Relaxed structures: TaNS

In TaNS, a fraction x of the S atoms was replaced by Se. Every composition used one cell of 12 atoms with 4 of these sites, and the atoms and the lattice relaxed.

TaNS (P4/nmm), relaxed in PBEsol (our DFT code):
{"group": "P4/nmm", "origin": 2, "cell": {"a": 3.533, "c": 6.042}, "sites": [["N", "2a", 0.25, 0.75, 0], ["S", "2c", 0.25, 0.25, 0.3833], ["Ta", "2c", 0.25, 0.25, 0.8144]]}

TaNS (P4/nmm), relaxed in r2SCAN (our DFT code):
{"group": "P4/nmm", "origin": 2, "cell": {"a": 3.556, "c": 6.077}, "sites": [["N", "2a", 0.25, 0.75, 0], ["S", "2c", 0.25, 0.25, 0.3821], ["Ta", "2c", 0.25, 0.25, 0.8151]]}

TaNS (P4/nmm), relaxed in PBE (CP2K):
{"group": "P4/nmm", "origin": 2, "cell": {"a": 3.555, "c": 6.084}, "sites": [["N", "2a", 0.25, 0.75, 0], ["S", "2c", 0.25, 0.25, 0.3828], ["Ta", "2c", 0.25, 0.25, 0.8159]]}

Ta2N2SeS (P4mm), relaxed in PBEsol (our DFT code):
{"group": "P4mm", "cell": {"a": 3.571, "c": 6.172}, "sites": [["N", "2c", 0, 0.5, 0.0016], ["S", "1a", 0, 0, 0.3804], ["Se", "1b", 0.5, 0.5, 0.6165], ["Ta", "1a", 0, 0, 0.8206], ["Ta", "1b", 0.5, 0.5, 0.1792]]}

Ta2N2SeS (P4mm), relaxed in r2SCAN (our DFT code):
{"group": "P4mm", "cell": {"a": 3.589, "c": 6.23}, "sites": [["N", "2c", 0, 0.5, 0.0016], ["S", "1a", 0, 0, 0.3777], ["Se", "1b", 0.5, 0.5, 0.6179], ["Ta", "1a", 0, 0, 0.822], ["Ta", "1b", 0.5, 0.5, 0.1792]]}

Ta2N2SeS (P4mm), relaxed in PBE (CP2K):
{"group": "P4mm", "cell": {"a": 3.592, "c": 6.243}, "sites": [["N", "2c", 0, 0.5, 0.0017], ["S", "1a", 0, 0, 0.3787], ["Se", "1b", 0.5, 0.5, 0.6171], ["Ta", "1a", 0, 0, 0.8232], ["Ta", "1b", 0.5, 0.5, 0.1776]]}

TaNSe (P4/nmm), relaxed in PBEsol (our DFT code):
{"group": "P4/nmm", "origin": 2, "cell": {"a": 3.61, "c": 6.286}, "sites": [["N", "2a", 0.25, 0.75, 0], ["Se", "2c", 0.25, 0.25, 0.3801], ["Ta", "2c", 0.25, 0.25, 0.8264]]}

TaNSe (P4/nmm), relaxed in r2SCAN (our DFT code):
{"group": "P4/nmm", "origin": 2, "cell": {"a": 3.623, "c": 6.37}, "sites": [["N", "2a", 0.25, 0.75, 0], ["Se", "2c", 0.25, 0.25, 0.3774], ["Ta", "2c", 0.25, 0.25, 0.8272]]}

TaNSe (P4/nmm), relaxed in PBE (CP2K):
{"group": "P4/nmm", "origin": 2, "cell": {"a": 3.63, "c": 6.386}, "sites": [["N", "2a", 0.25, 0.75, 0], ["Se", "2c", 0.25, 0.25, 0.3786], ["Ta", "2c", 0.25, 0.25, 0.8291]]}
